Relaxed structures: HfTi7Si7Ge

Biaxial strain was applied to HfTi7Si7Ge in the (001) plane. Positive strain is tensile. Indices refer to the conventional cell of the ordered crystal (Pm). The atoms and the rest of the lattice relaxed, so that the only stress is the imposed one.

HfTi7Si7Ge (Pm), relaxed in PBEsol (Quantum ESPRESSO):
{"group": "Pm", "cell": {"a": 6.532, "b": 3.65, "c": 10.022, "beta": 90.33}, "sites": [["Ge", "1a", 0.7986, 0, 0.273], ["Hf", "1b", 0.0732, 0.5, 0.7847], ["Si", "1a", 0.2946, 0, 0.1738], ["Si", "1a", 0.3037, 0, 0.6677], ["Si", "1a", 0.7799, 0, 0.7771], ["Si", "1b", 0.2075, 0.5, 0.0319], ["Si", "1b", 0.2087, 0.5, 0.523], ["Si", "1b", 0.6992, 0.5, 0.9257], ["Si", "1b", 0.7058, 0.5, 0.4263], ["Ti", "1a", 0.4226, 0, 0.9152], ["Ti", "1a", 0.4277, 0, 0.413], ["Ti", "1a", 0.9277, 0, 0.0322], ["Ti", "1a", 0.9282, 0, 0.5366], ["Ti", "1b", 0.0804, 0.5, 0.2855], ["Ti", "1b", 0.5686, 0.5, 0.1649], ["Ti", "1b", 0.5734, 0.5, 0.6634]]}

HfTi7Si7Ge (Pm), +1.5% biaxial strain in the (001) plane, relaxed in r2SCAN (VASP):
{"group": "Pm", "cell": {"a": 6.688, "b": 3.717, "c": 10.003, "beta": 90.32}, "sites": [["Ge", "1a", 0.7974, 0, 0.2729], ["Hf", "1b", 0.0705, 0.5, 0.7844], ["Si", "1a", 0.2933, 0, 0.173], ["Si", "1a", 0.3011, 0, 0.6679], ["Si", "1a", 0.7806, 0, 0.7773], ["Si", "1b", 0.2089, 0.5, 0.0319], ["Si", "1b", 0.21, 0.5, 0.5237], ["Si", "1b", 0.7012, 0.5, 0.9252], ["Si", "1b", 0.7061, 0.5, 0.4262], ["Ti", "1a", 0.4255, 0, 0.9154], ["Ti", "1a", 0.4293, 0, 0.4134], ["Ti", "1a", 0.9305, 0, 0.536], ["Ti", "1a", 0.9313, 0, 0.0317], ["Ti", "1b", 0.0787, 0.5, 0.2851], ["Ti", "1b", 0.5651, 0.5, 0.1652], ["Ti", "1b", 0.5706, 0.5, 0.6646]]}

HfTi7Si7Ge (Pm), +1.5% biaxial strain in the (001) plane, relaxed in PBEsol (Quantum ESPRESSO):
{"group": "Pm", "cell": {"a": 6.629, "b": 3.704, "c": 9.946, "beta": 90.34}, "sites": [["Ge", "1a", 0.7973, 0, 0.2721], ["Hf", "1b", 0.0702, 0.5, 0.7838], ["Si", "1a", 0.2934, 0, 0.1743], ["Si", "1a", 0.3021, 0, 0.6685], ["Si", "1a", 0.7796, 0, 0.7764], ["Si", "1b", 0.209, 0.5, 0.0314], ["Si", "1b", 0.2103, 0.5, 0.5223], ["Si", "1b", 0.7005, 0.5, 0.9263], ["Si", "1b", 0.7067, 0.5, 0.427], ["Ti", "1a", 0.4252, 0, 0.9159], ["Ti", "1a", 0.4304, 0, 0.414], ["Ti", "1a", 0.931, 0, 0.5355], ["Ti", "1a", 0.9311, 0, 0.0313], ["Ti", "1b", 0.0775, 0.5, 0.2844], ["Ti", "1b", 0.5653, 0.5, 0.166], ["Ti", "1b", 0.5704, 0.5, 0.6648]]}

HfTi7Si7Ge (Pm), +3% biaxial strain in the (001) plane, relaxed in r2SCAN (VASP):
{"group": "Pm", "cell": {"a": 6.786, "b": 3.772, "c": 9.925, "beta": 90.32}, "sites": [["Ge", "1a", 0.7959, 0, 0.272], ["Hf", "1b", 0.0673, 0.5, 0.7836], ["Si", "1a", 0.292, 0, 0.1735], ["Si", "1a", 0.2994, 0, 0.6686], ["Si", "1a", 0.7802, 0, 0.7767], ["Si", "1b", 0.2104, 0.5, 0.0314], ["Si", "1b", 0.2116, 0.5, 0.523], ["Si", "1b", 0.7024, 0.5, 0.9259], ["Si", "1b", 0.7073, 0.5, 0.4269], ["Ti", "1a", 0.4282, 0, 0.916], ["Ti", "1a", 0.4322, 0, 0.4142], ["Ti", "1a", 0.9336, 0, 0.5351], ["Ti", "1a", 0.935, 0, 0.0309], ["Ti", "1b", 0.0757, 0.5, 0.2842], ["Ti", "1b", 0.5614, 0.5, 0.1662], ["Ti", "1b", 0.5675, 0.5, 0.6658]]}

HfTi7Si7Ge (Pm), +3% biaxial strain in the (001) plane, relaxed in PBEsol (Quantum ESPRESSO):
{"group": "Pm", "cell": {"a": 6.727, "b": 3.759, "c": 9.869, "beta": 90.35}, "sites": [["Ge", "1a", 0.7957, 0, 0.2713], ["Hf", "1b", 0.0671, 0.5, 0.7829], ["Si", "1a", 0.292, 0, 0.1748], ["Si", "1a", 0.3005, 0, 0.6692], ["Si", "1a", 0.7792, 0, 0.7757], ["Si", "1b", 0.2105, 0.5, 0.0309], ["Si", "1b", 0.2119, 0.5, 0.5216], ["Si", "1b", 0.7018, 0.5, 0.9269], ["Si", "1b", 0.7079, 0.5, 0.4277], ["Ti", "1a", 0.4279, 0, 0.9166], ["Ti", "1a", 0.4334, 0, 0.4148], ["Ti", "1a", 0.9339, 0, 0.5345], ["Ti", "1a", 0.9346, 0, 0.0305], ["Ti", "1b", 0.0744, 0.5, 0.2835], ["Ti", "1b", 0.5618, 0.5, 0.1671], ["Ti", "1b", 0.5673, 0.5, 0.666]]}

HfTi7Si7Ge (Pm), +4.5% biaxial strain in the (001) plane, relaxed in r2SCAN (VASP):
{"group": "Pm", "cell": {"a": 6.885, "b": 3.827, "c": 9.844, "beta": 90.31}, "sites": [["Ge", "1a", 0.7942, 0, 0.2711], ["Hf", "1b", 0.0638, 0.5, 0.7829], ["Si", "1a", 0.2905, 0, 0.1739], ["Si", "1a", 0.2978, 0, 0.6694], ["Si", "1a", 0.7797, 0, 0.7761], ["Si", "1b", 0.2118, 0.5, 0.0309], ["Si", "1b", 0.2133, 0.5, 0.5224], ["Si", "1b", 0.7038, 0.5, 0.9265], ["Si", "1b", 0.7086, 0.5, 0.4275], ["Ti", "1a", 0.4311, 0, 0.9166], ["Ti", "1a", 0.4354, 0, 0.4149], ["Ti", "1a", 0.9369, 0, 0.5342], ["Ti", "1a", 0.939, 0, 0.0304], ["Ti", "1b", 0.0723, 0.5, 0.2835], ["Ti", "1b", 0.5575, 0.5, 0.167], ["Ti", "1b", 0.5644, 0.5, 0.6668]]}

HfTi7Si7Ge (Pm), +4.5% biaxial strain in the (001) plane, relaxed in PBEsol (Quantum ESPRESSO):
{"group": "Pm", "cell": {"a": 6.825, "b": 3.814, "c": 9.789, "beta": 90.35}, "sites": [["Ge", "1a", 0.7938, 0, 0.2704], ["Hf", "1b", 0.0637, 0.5, 0.782], ["Si", "1a", 0.2904, 0, 0.1753], ["Si", "1a", 0.2986, 0, 0.67], ["Si", "1a", 0.7786, 0, 0.775], ["Si", "1b", 0.2121, 0.5, 0.0304], ["Si", "1b", 0.2138, 0.5, 0.5208], ["Si", "1b", 0.7033, 0.5, 0.9276], ["Si", "1b", 0.7094, 0.5, 0.4284], ["Ti", "1a", 0.4309, 0, 0.9173], ["Ti", "1a", 0.4366, 0, 0.4156], ["Ti", "1a", 0.9372, 0, 0.5336], ["Ti", "1a", 0.9385, 0, 0.0299], ["Ti", "1b", 0.071, 0.5, 0.2826], ["Ti", "1b", 0.558, 0.5, 0.168], ["Ti", "1b", 0.564, 0.5, 0.6671]]}

HfTi7Si7Ge (Pm), +4.5% biaxial strain in the (001) plane, other dimensions held, relaxed in r2SCAN (VASP):
{"group": "Pm", "cell": {"a": 6.885, "b": 3.827, "c": 10.08, "beta": 90.32}, "sites": [["Ge", "1a", 0.7967, 0, 0.272], ["Hf", "1b", 0.0675, 0.5, 0.7839], ["Si", "1a", 0.2926, 0, 0.173], ["Si", "1a", 0.2993, 0, 0.6686], ["Si", "1a", 0.7812, 0, 0.7769], ["Si", "1b", 0.2101, 0.5, 0.0315], ["Si", "1b", 0.2106, 0.5, 0.5236], ["Si", "1b", 0.7025, 0.5, 0.9255], ["Si", "1b", 0.706, 0.5, 0.4268], ["Ti", "1a", 0.4284, 0, 0.9158], ["Ti", "1a", 0.431, 0, 0.4141], ["Ti", "1a", 0.9331, 0, 0.5353], ["Ti", "1a", 0.9354, 0, 0.0309], ["Ti", "1b", 0.0771, 0.5, 0.2843], ["Ti", "1b", 0.5611, 0.5, 0.1658], ["Ti", "1b", 0.5675, 0.5, 0.666]]}

HfTi7Si7Ge (Pm), +4.5% biaxial strain in the (001) plane, other dimensions held, relaxed in PBEsol (Quantum ESPRESSO):
{"group": "Pm", "cell": {"a": 6.825, "b": 3.814, "c": 10.022, "beta": 90.35}, "sites": [["Ge", "1a", 0.7963, 0, 0.2714], ["Hf", "1b", 0.0673, 0.5, 0.7832], ["Si", "1a", 0.2926, 0, 0.1743], ["Si", "1a", 0.3002, 0, 0.6693], ["Si", "1a", 0.7802, 0, 0.7759], ["Si", "1b", 0.2103, 0.5, 0.031], ["Si", "1b", 0.2111, 0.5, 0.5221], ["Si", "1b", 0.7019, 0.5, 0.9266], ["Si", "1b", 0.7068, 0.5, 0.4275], ["Ti", "1a", 0.4281, 0, 0.9164], ["Ti", "1a", 0.4324, 0, 0.4148], ["Ti", "1a", 0.9335, 0, 0.5347], ["Ti", "1a", 0.935, 0, 0.0304], ["Ti", "1b", 0.0755, 0.5, 0.2836], ["Ti", "1b", 0.5615, 0.5, 0.1667], ["Ti", "1b", 0.5673, 0.5, 0.6661]]}
